Relaxed structures: In3P2As

In In3P2As, every In atom was replaced by Al or Ga. Each began in the structure of In3P2As, and the atoms and the lattice relaxed within its symmetry.

Al3P2As (P3m1), relaxed in LDA (VASP):
{"group": "P3m1", "cell": {"a": 3.896, "c": 9.545}, "sites": [["Al", "1a", 0, 0, 0], ["Al", "1b", "1/3", "2/3", 0.6731], ["Al", "1c", "2/3", "1/3", 0.3267], ["As", "1b", "1/3", "2/3", 0.4176], ["P", "1a", 0, 0, 0.7528], ["P", "1c", "2/3", "1/3", 0.0798]]}

Ga3P2As (P3m1), relaxed in LDA (VASP):
{"group": "P3m1", "cell": {"a": 3.865, "c": 9.47}, "sites": [["As", "1b", "1/3", "2/3", 0.4172], ["Ga", "1a", 0, 0, 0.0001], ["Ga", "1b", "1/3", "2/3", 0.6733], ["Ga", "1c", "2/3", "1/3", 0.3265], ["P", "1a", 0, 0, 0.7529], ["P", "1c", "2/3", "1/3", 0.08]]}
